Relaxed structures: SnSi4C5

In SnSi4C5, every Sn atom was replaced by Ge, Nb, Hf or Pb. Each began in the structure of SnSi4C5, and the atoms and the lattice relaxed within its symmetry.

PbSi4C5 (P3m1), relaxed in PBE:
{"group": "P3m1", "cell": {"a": 3.215, "c": 13.348}, "sites": [["C", "1a", 0, 0, 0.5486], ["C", "1a", 0, 0, 0.9216], ["C", "1b", "1/3", "2/3", 0.1758], ["C", "1b", "1/3", "2/3", 0.7376], ["C", "1c", "2/3", "1/3", 0.3606], ["Pb", "1b", "1/3", "2/3", 0.0019], ["Si", "1a", 0, 0, 0.4067], ["Si", "1a", 0, 0, 0.7836], ["Si", "1b", "1/3", "2/3", 0.5954], ["Si", "1c", "2/3", "1/3", 0.2182]]}

GeSi4C5 (P3m1), held on the lattice of SnSi4C5, relaxed in PBE:
{"group": "P3m1", "cell": {"a": 3.192, "c": 13.15}, "sites": [["C", "1a", 0, 0, 0.5496], ["C", "1a", 0, 0, 0.9438], ["C", "1b", "1/3", "2/3", 0.1564], ["C", "1b", "1/3", "2/3", 0.7474], ["C", "1c", "2/3", "1/3", 0.3525], ["Ge", "1b", "1/3", "2/3", 0.9994], ["Si", "1a", 0, 0, 0.4014], ["Si", "1a", 0, 0, 0.7963], ["Si", "1b", "1/3", "2/3", 0.5988], ["Si", "1c", "2/3", "1/3", 0.2043]]}
